Relaxed structures: TaWMo2Se8

In TaWMo2Se8, every Ta atom was replaced by V, Nb or Re. Each began in the structure of TaWMo2Se8, and the atoms and the lattice relaxed within its symmetry.

TaWMo2Se8 (Imm2), relaxed in rev-vdW-DF2 (VASP):
{"group": "Imm2", "cell": {"a": 3.343, "b": 25.867, "c": 5.79}, "sites": [["Mo", "4d", 0, 0.25, "2/3"], ["Se", "4d", 0, 0.0666, 0.6644], ["Se", "4d", 0, 0.1857, 0.3333], ["Se", "4d", 0, 0.3143, 0.3333], ["Se", "4d", 0, 0.4357, 0.6694], ["Ta", "2b", 0, 0.5, 0.3258], ["W", "2a", 0, 0, 0.3401]]}

VWMo2Se8 (Imm2), relaxed in rev-vdW-DF2 (VASP):
{"group": "Imm2", "cell": {"a": 3.307, "b": 25.72, "c": 5.736}, "sites": [["Mo", "4d", 0, 0.2501, 0.3337], ["Se", "4d", 0, 0.0635, 0.3264], ["Se", "4d", 0, 0.1848, 0.6666], ["Se", "4d", 0, 0.315, 0.6673], ["Se", "4d", 0, 0.4365, 0.3393], ["V", "2b", 0, 0.5, 0.6726], ["W", "2a", 0, 0, 0.6611]]}

NbWMo2Se8 (Imm2), relaxed in r2SCAN+D3(BJ) (VASP):
{"group": "Imm2", "cell": {"a": 3.344, "b": 25.821, "c": 5.789}, "sites": [["Mo", "4d", 0, 0.25, 0.6666], ["Nb", "2b", 0, 0.5, 0.3231], ["Se", "4d", 0, 0.0663, 0.6636], ["Se", "4d", 0, 0.1864, 0.3332], ["Se", "4d", 0, 0.3136, 0.3333], ["Se", "4d", 0, 0.4367, 0.6701], ["W", "2a", 0, 0, 0.3435]]}

NbWMo2Se8 (Imm2), relaxed in rev-vdW-DF2 (VASP):
{"group": "Imm2", "cell": {"a": 3.343, "b": 25.833, "c": 5.789}, "sites": [["Mo", "4d", 0, 0.25, 0.6666], ["Nb", "2b", 0, 0.5, 0.3244], ["Se", "4d", 0, 0.0669, 0.6637], ["Se", "4d", 0, 0.1856, 0.3332], ["Se", "4d", 0, 0.3143, 0.3333], ["Se", "4d", 0, 0.4358, 0.6698], ["W", "2a", 0, 0, 0.3422]]}

ReWMo2Se8 (Imm2), relaxed in rev-vdW-DF2 (VASP):
{"group": "Imm2", "cell": {"a": 3.279, "b": 26.158, "c": 5.725}, "sites": [["Mo", "4d", 0, 0.2501, 0.667], ["Re", "2b", 0, 0.5, 0.3601], ["Se", "4d", 0, 0.0611, 0.6638], ["Se", "4d", 0, 0.1857, 0.335], ["Se", "4d", 0, 0.3144, 0.3336], ["Se", "4d", 0, 0.4319, 0.6675], ["W", "2a", 0, 0, 0.3063]]}
